Relaxed structures: MgPbO3

In MgPbO3, one Mg atom in 8 was replaced by Cu or Ga. All runs used one cell of 40 atoms, in which the atoms and the lattice relaxed.

Cu substituting for Mg in MgPbO3 (R3c), 1 in 8, spin-polarized, relaxed in PBEsol:
{"group": "R3", "cell": {"a": 10.815, "c": 14.337}, "sites": [["Cu", "3a", 0, 0, 0.8516], ["Mg", "3a", 0, 0, 0.3531], ["Mg", "9b", 0.0003, 0.5002, 0.8531], ["Mg", "9b", 0.1668, 0.8327, 0.687], ["O", "9b", 0.0103, 0.857, 0.2522], ["O", "9b", 0.0107, 0.153, 0.7528], ["O", "9b", 0.0109, 0.6531, 0.7519], ["O", "9b", 0.012, 0.3585, 0.2532], ["O", "9b", 0.0128, 0.1904, 0.0858], ["O", "9b", 0.0135, 0.8214, 0.5864], ["O", "9b", 0.1762, 0.1539, 0.9173], ["O", "9b", 0.1771, 0.4869, 0.0859], ["Pb", "3a", 0, 0, 0.1398], ["Pb", "3a", 0, 0, 0.6395], ["Pb", "9b", 0.0001, 0.4991, 0.6396], ["Pb", "9b", 0.0002, 0.5005, 0.14]]}

Ga substituting for Mg in MgPbO3 (R3c), 1 in 8, relaxed in PBEsol:
{"group": "R3", "cell": {"a": 10.821, "c": 14.375}, "sites": [["Ga", "3a", 0, 0, 0.8503], ["Mg", "3a", 0, 0, 0.3525], ["Mg", "9b", 0.001, 0.5, 0.3542], ["Mg", "9b", 0.0015, 0.5006, 0.8532], ["O", "9b", 0.0095, 0.8561, 0.2524], ["O", "9b", 0.0097, 0.1489, 0.7547], ["O", "9b", 0.012, 0.1907, 0.086], ["O", "9b", 0.0123, 0.654, 0.7514], ["O", "9b", 0.013, 0.3597, 0.2537], ["O", "9b", 0.0133, 0.8193, 0.5865], ["O", "9b", 0.1702, 0.149, 0.9155], ["O", "9b", 0.1789, 0.4877, 0.0866], ["Pb", "3a", 0, 0, 0.14], ["Pb", "3a", 0, 0, 0.6353], ["Pb", "9b", 0.0003, 0.4985, 0.6403], ["Pb", "9b", 0.0023, 0.5017, 0.1395]]}
